Relaxed structures: W2B

In W2B, one B atom in 8 was replaced by N or Se. All runs used one cell of 24 atoms, in which the atoms and the lattice relaxed.

N substituting for B in W2B (I4/mcm), 1 in 8, relaxed in r2SCAN (our DFT code):
{"group": "I422", "cell": {"a": 7.796, "c": 9.636}, "sites": [["B", "2b", 0, 0, 0.5], ["B", "4c", 0, 0.5, 0], ["B", "4d", 0, 0.5, 0.25], ["B", "4e", 0, 0, 0.2709], ["N", "2a", 0, 0, 0], ["W", "16k", 0.0767, 0.2445, 0.8723], ["W", "16k", 0.081, 0.2532, 0.3775]]}

N substituting for B in W2B (I4/mcm), 1 in 8, relaxed in PBEsol (our DFT code):
{"group": "I422", "cell": {"a": 7.767, "c": 9.605}, "sites": [["B", "2b", 0, 0, 0.5], ["B", "4c", 0, 0.5, 0], ["B", "4d", 0, 0.5, 0.25], ["B", "4e", 0, 0, 0.2696], ["N", "2a", 0, 0, 0], ["W", "16k", 0.0767, 0.2445, 0.8725], ["W", "16k", 0.0811, 0.2531, 0.3775]]}

N substituting for B in W2B (I4/mcm), 1 in 8, relaxed in r2SCAN+SOC (our DFT code):
{"group": "I422", "cell": {"a": 7.799, "c": 9.625}, "sites": [["B", "2b", 0, 0, 0.5], ["B", "4c", 0, 0.5, 0], ["B", "4d", 0, 0.5, 0.25], ["B", "4e", 0, 0, 0.271], ["N", "2a", 0, 0, 0], ["W", "16k", 0.0765, 0.2445, 0.8723], ["W", "16k", 0.0809, 0.2532, 0.3776]]}

Se substituting for B in W2B (I4/mcm), 1 in 8, relaxed in r2SCAN (our DFT code):
{"group": "I422", "cell": {"a": 7.971, "c": 9.572}, "sites": [["B", "2b", 0, 0, 0.5], ["B", "4c", 0, 0.5, 0], ["B", "4d", 0, 0.5, 0.25], ["B", "4e", 0, 0, 0.2774], ["Se", "2a", 0, 0, 0], ["W", "16k", 0.0812, 0.2593, 0.8687], ["W", "16k", 0.0824, 0.2511, 0.3765]]}

Se substituting for B in W2B (I4/mcm), 1 in 8, relaxed in PBEsol (our DFT code):
{"group": "I422", "cell": {"a": 7.933, "c": 9.558}, "sites": [["B", "2b", 0, 0, 0.5], ["B", "4c", 0, 0.5, 0], ["B", "4d", 0, 0.5, 0.25], ["B", "4e", 0, 0, 0.2746], ["Se", "2a", 0, 0, 0], ["W", "16k", 0.0811, 0.2591, 0.8687], ["W", "16k", 0.0825, 0.2509, 0.3767]]}

Se substituting for B in W2B (I4/mcm), 1 in 8, relaxed in LDA (VASP):
{"group": "I422", "cell": {"a": 7.895, "c": 9.513}, "sites": [["B", "2b", 0, 0, 0.5], ["B", "4c", 0, 0.5, 0], ["B", "4d", 0, 0.5, 0.25], ["B", "4e", 0, 0, 0.2746], ["Se", "2a", 0, 0, 0], ["W", "16k", 0.0812, 0.2592, 0.8683], ["W", "16k", 0.0827, 0.251, 0.3768]]}

Se substituting for B in W2B (I4/mcm), 1 in 8, relaxed in r2SCAN+SOC (our DFT code):
{"group": "I422", "cell": {"a": 7.969, "c": 9.571}, "sites": [["B", "2b", 0, 0, 0.5], ["B", "4c", 0, 0.5, 0], ["B", "4d", 0, 0.5, 0.25], ["B", "4e", 0, 0, 0.2774], ["Se", "2a", 0, 0, 0], ["W", "16k", 0.0811, 0.2591, 0.8687], ["W", "16k", 0.0823, 0.251, 0.3765]]}
